Relaxed structures: VSe

Films of VSe with (10-10) faces were cut to different thicknesses. Each has the bulk's composition, and bare surfaces. The in-plane lattice was held at the bulk's, and all atoms relaxed.

The (10-10) surface of VSe (P63/mmc), 6.3 Å film, relaxed in PBEsol (Quantum ESPRESSO):
8
Lattice="3.6516 0 0 0 5.7601 0 0 0 18.2822" pbc="T T F"
Se 0 1.44 6.553
V 1.826 0.32 7.923
V 1.826 2.56 7.923
Se 0 4.32 8.176
Se 1.826 1.44 10.107
V 0 3.2 10.359
V 0 5.44 10.359
Se 1.826 4.32 11.729

The (10-10) surface of VSe (P63/mmc), 12.7 Å film, spin-polarized, relaxed in PBEsol (Quantum ESPRESSO):
16
Lattice="3.6516 0 0 0 5.7601 0 0 0 24.6208" pbc="T T F"
Se 0 1.44 6.545
V 1.826 0.118 7.765
V 1.826 2.762 7.765
Se 0 4.32 8.569
Se 1.826 1.44 9.814
V 0 2.935 10.702
V 0 5.705 10.702
Se 1.826 4.32 11.804
Se 0 1.44 12.817
V 1.826 0.055 13.919
V 1.826 2.825 13.919
Se 0 4.32 14.807
Se 1.826 1.44 16.052
V 0 2.998 16.856
V 0 5.642 16.856
Se 1.826 4.32 18.076

The (10-10) surface of VSe (P63/mmc), 15.8 Å film, spin-polarized, relaxed in PBEsol (Quantum ESPRESSO):
20
Lattice="3.6516 0 0 0 5.7601 0 0 0 27.7901" pbc="T T F"
Se 0 1.44 6.559
V 1.826 0.116 7.776
V 1.826 2.764 7.776
Se 0 4.32 8.586
Se 1.826 1.44 9.823
V 0 2.926 10.719
V 0 5.714 10.719
Se 1.826 4.32 11.797
Se 0 1.44 12.836
V 1.826 0 13.895
V 1.826 2.88 13.895
Se 0 4.32 14.954
Se 1.826 1.44 15.993
V 0 0.046 17.071
V 0 2.834 17.071
Se 1.826 4.32 17.967
Se 0 1.44 19.204
V 1.826 2.996 20.015
V 1.826 5.644 20.015
Se 0 4.32 21.231
